Relaxed structures from a DFT study of Sb on C's site in C (Fd-3m)

They can include metastable forms and reference structures, such as a clean host or a free molecule. Learned potentials proposed many of the starting structures, and made any amorphous part.

A periodic cell (C127Sb, charge -1, net moment 2 μB), relaxed in DD-RSH-CAM:
128
Lattice="7.1195 -7.1195 0 7.1195 0 7.1195 0 -7.1195 7.1195" pbc="T T T"
C 4.864 -3.961 1.34
C 3.142 -2.251 1.327
C 1.515 -0.619 1.496
C 6.477 -5.543 1.567
C 3.993 -4.884 2.233
C 2.226 -3.125 2.227
C 7.581 -8.497 2.264
C 5.729 -6.631 2.288
C 6.679 -7.552 3.118
C 8.451 -5.782 3.124
C 3.112 -4.005 3.112
C 1.335 -2.255 3.138
C 4.898 -2.223 3.109
C 3.141 -0.444 3.134
C 4.861 -5.771 3.154
C 6.678 -3.964 3.15
C 7.568 -10.235 4.003
C 5.785 -8.451 4.004
C 9.345 -8.46 4.01
C 4.002 -6.666 4.008
C 7.564 -6.671 4.01
C 2.226 -4.89 3.995
C 5.775 -4.883 4.019
C 4.002 -3.115 4.002
C 6.677 -9.342 4.893
C 4.898 -7.562 4.893
C 8.457 -7.564 4.895
C 3.141 -5.786 4.871
C 6.676 -5.781 4.897
C 10.242 -5.787 4.894
C 1.335 -3.975 4.867
C 4.898 -4.007 4.896
C 8.458 -4.008 4.892
C 6.678 -2.266 4.855
C 3.112 -2.225 4.893
C 4.862 -0.459 4.851
C 7.581 -11.972 5.741
C 2.272 -6.652 5.739
C 5.787 -10.228 5.783
C 9.346 -10.224 5.778
C 4.01 -8.454 5.78
C 7.566 -8.451 5.782
C 11.112 -8.466 5.772
C 5.788 -6.672 5.783
C 9.349 -6.676 5.783
C 4.013 -4.891 5.78
C 7.565 -4.898 5.782
C 5.775 -3.134 5.772
C 6.477 -0.687 6.438
C 1.515 -5.612 6.509
C 6.678 -11.108 6.682
C 4.899 -9.342 6.673
C 8.459 -9.337 6.673
C 3.129 -7.562 6.674
C 6.679 -7.562 6.673
C 10.241 -7.566 6.671
C 4.902 -5.784 6.672
C 8.461 -5.786 6.672
C 12.025 -5.797 6.683
C 3.142 -3.979 6.678
C 6.675 -4.014 6.668
C 10.242 -4.01 6.673
C 4.864 -2.269 6.665
C 8.454 -2.246 6.668
C 9.392 -11.966 7.545
C 12.848 -8.521 7.524
Sb 7.469 -13.794 7.562
C 5.729 -11.948 7.6
C 4.003 -10.23 7.567
C 7.565 -10.221 7.565
C 11.123 -10.239 7.557
C 2.272 -8.503 7.579
C 5.787 -8.452 7.563
C 9.349 -8.451 7.562
C 4.013 -6.675 7.562
C 7.568 -6.675 7.562
C 11.126 -6.675 7.562
C 5.787 -4.898 7.562
C 9.349 -4.898 7.562
C 7.565 -3.129 7.559
C 12.025 -7.553 8.442
C 6.678 -2.241 8.443
C 8.454 -11.104 8.456
C 6.675 -9.336 8.456
C 10.242 -9.34 8.451
C 4.902 -7.566 8.453
C 8.461 -7.563 8.452
C 3.129 -5.788 8.45
C 6.679 -5.787 8.452
C 10.241 -5.784 8.453
C 4.899 -4.008 8.451
C 8.458 -4.012 8.452
C 11.129 -12.015 9.344
C 9.348 -10.226 9.344
C 12.906 -10.241 9.342
C 4.013 -8.458 9.344
C 7.565 -8.451 9.342
C 11.13 -8.448 9.341
C 5.788 -6.677 9.341
C 9.349 -6.674 9.342
C 7.566 -4.899 9.342
C 9.392 -13.818 9.386
C 7.539 -11.942 9.412
C 5.775 -10.215 9.352
C 10.238 -11.126 10.231
C 8.458 -9.341 10.232
C 12.021 -9.341 10.23
C 6.676 -7.569 10.227
C 10.242 -7.562 10.23
C 4.898 -5.788 10.232
C 8.458 -5.786 10.229
C 6.677 -4.008 10.231
C 11.122 -13.803 11.116
C 9.347 -12.015 11.126
C 12.904 -12.018 11.121
C 7.561 -10.235 11.122
C 11.129 -10.235 11.122
C 5.775 -8.467 11.106
C 9.347 -8.454 11.118
C 7.564 -6.678 11.115
C 12.021 -11.128 12.014
C 10.238 -9.344 12.013
C 8.451 -7.567 12.001
C 6.679 -5.798 12.006
C 12.848 -13.839 12.836
C 7.539 -8.527 12.832
C 11.13 -12.021 12.903
C 9.348 -10.243 12.9
